Crystal record: Sm3Mn4Co7B4 (Cmmm)

The starting structure is that of Gd3Co11B4 (Cmmm), with Gd replaced by Sm, and the Co on one of its sites replaced by Mn.

Method
VASP relaxed the atoms and the lattice in PBE, with PBE PAW potentials (B, Mn_pv, Co, Sm_3), a 520 eV cutoff, Gaussian smearing of 0.1 eV and 6×6×3 k-points along the computed cell's own vectors. The spins are collinear and spin–orbit coupling is left out, so no moment has an orbital part. An atom's moment is the part within a sphere round it, so the atoms' moments needn't add up to the cell's. In a test, such moments on V to Ni lay typically 0.2 to 0.4 μB from measured ordered moments.

Computing times, on virtual CPUs of a shared server
Method | k-points | Work | Runs | Total CPU time
PBE (VASP) | 6×6×3 | 1 cell of 18 atoms, relaxed | 6 | 7.3 h
A total includes any relaxation, mostly from another method's geometry, and further runs for band edges, spin states, other properties or references, whose cells and meshes can differ.

The 4f electrons of Sm are frozen in the core, as in Sm³⁺, so no computed moment includes theirs. By Hund's rules the free ion has 0.71 μB, from spin and orbit together, and a crystal's field can lower that. The PBE formation energy is against the pure elements, each relaxed by the same method, and has no fitted corrections. In a test on known compounds, such values lay typically 0.05 eV per atom from measured enthalpies, and over 0.18 in one case of ten. It doesn't show whether the crystal is stable against other compounds.

Results
Property | Method and value
Net spin moment of the 18-atom cell, without the 4f electrons of Sm | PBE gives 13.19 μB
Formation energy | PBE gives −0.247 eV/atom
Volume | PBE gives 12.58 Å³ per atom

In PBE the state given has parallel spins, and no gap or one of under 0.1 eV. Its spins started with sizes of 4 μB on Mn and 2.5 μB on Co. The crystal was first relaxed from a start with parallel spins, and two other patterns of signs were then tried at that geometry. Both ended with much the same moments as the first. An order that wasn't tried may lie lower. The relaxation kept the symmetry of the atoms and their starting spins. Any distortions of under 0.02 Å were then averaged out.

Structure
The crystal is orthorhombic (Cmmm). Its 18-atom cell in extended XYZ format, in Å:
18
Lattice="2.5752 -4.4008 0 2.5752 4.4008 0 0 0 9.9887" pbc="T T T"
B 2.575 1.471 6.452
B 2.575 -1.471 3.537
B 2.575 -1.471 6.452
B 2.575 1.471 3.537
Mn 1.288 -2.2 7.99
Mn 1.288 2.2 7.99
Mn 1.288 -2.2 1.999
Mn 1.288 2.2 1.999
Co 2.575 0 2.071
Co 2.575 1.461 0
Co 2.575 0 7.918
Co 1.288 2.2 4.994
Co 2.575 -1.461 0
Co 2.575 0 4.994
Co 1.288 -2.2 4.994
Sm 0 0 6.502
Sm 0 0 3.486
Sm 0 0 0

Spin moments in μB, without the 4f electrons of Sm, in the same order of atoms:
PBE: −0.07 −0.07 −0.07 −0.07 2.29 2.29 2.29 2.29 0.85 1.45 0.85 0.13 1.45 0.14 0.13 −0.11 −0.11 −0.21